Relaxed structures: CdSe

In CdSe, one Se atom in 16 was replaced by Cl or As. All runs used one cell of 32 atoms, in which the atoms and the lattice relaxed.

Cl substituting for Se in CdSe (F-43m), 1 in 16, relaxed in r2SCAN (VASP):
{"group": "I-43m", "cell": {"a": 12.328}, "sites": [["Cd", "8c", 0.132, 0.132, 0.868], ["Cd", "24g", 0.1228, 0.3747, 0.6253], ["Cl", "2a", 0, 0, 0], ["Se", "6b", 0, 0, 0.5], ["Se", "24g", 0.0023, 0.2494, 0.2494]]}

As substituting for Se in CdSe (F-43m), 1 in 16, relaxed in r2SCAN (VASP):
{"group": "I-43m", "cell": {"a": 12.269}, "sites": [["As", "2a", 0, 0, 0], ["Cd", "8c", 0.1218, 0.1218, 0.8782], ["Cd", "24g", 0.1246, 0.1246, 0.3738], ["Se", "6b", 0, 0, 0.5], ["Se", "24g", 0.001, 0.2504, 0.7496]]}

As substituting for Se in CdSe (F-43m), 1 in 16, relaxed in PBEsol (GPAW):
{"group": "I-43m", "cell": {"a": 12.138}, "sites": [["As", "2a", 0, 0, 0], ["Cd", "8c", 0.1219, 0.1219, 0.8781], ["Cd", "24g", 0.1247, 0.1247, 0.3738], ["Se", "6b", 0, 0, 0.5], ["Se", "24g", 0.0011, 0.2503, 0.7497]]}
